Relaxed structures: TiNb3Ru4

In TiNb3Ru4, every Nb atom was replaced by Mo or Ta. Each began in the structure of TiNb3Ru4, and the atoms and the lattice relaxed within its symmetry.

TiMo3Ru4 (Cmmm), held on the lattice of TiNb3Ru4, relaxed in PBE (GPAW):
{"group": "Cmmm", "cell": {"a": 6.677, "b": 12.138, "c": 3.068}, "sites": [["Mo", "2a", 0, 0, 0], ["Mo", "4i", 0, 0.2196, 0], ["Ru", "8q", 0.2208, 0.3711, 0.5], ["Ti", "2b", 0, 0.5, 0]]}
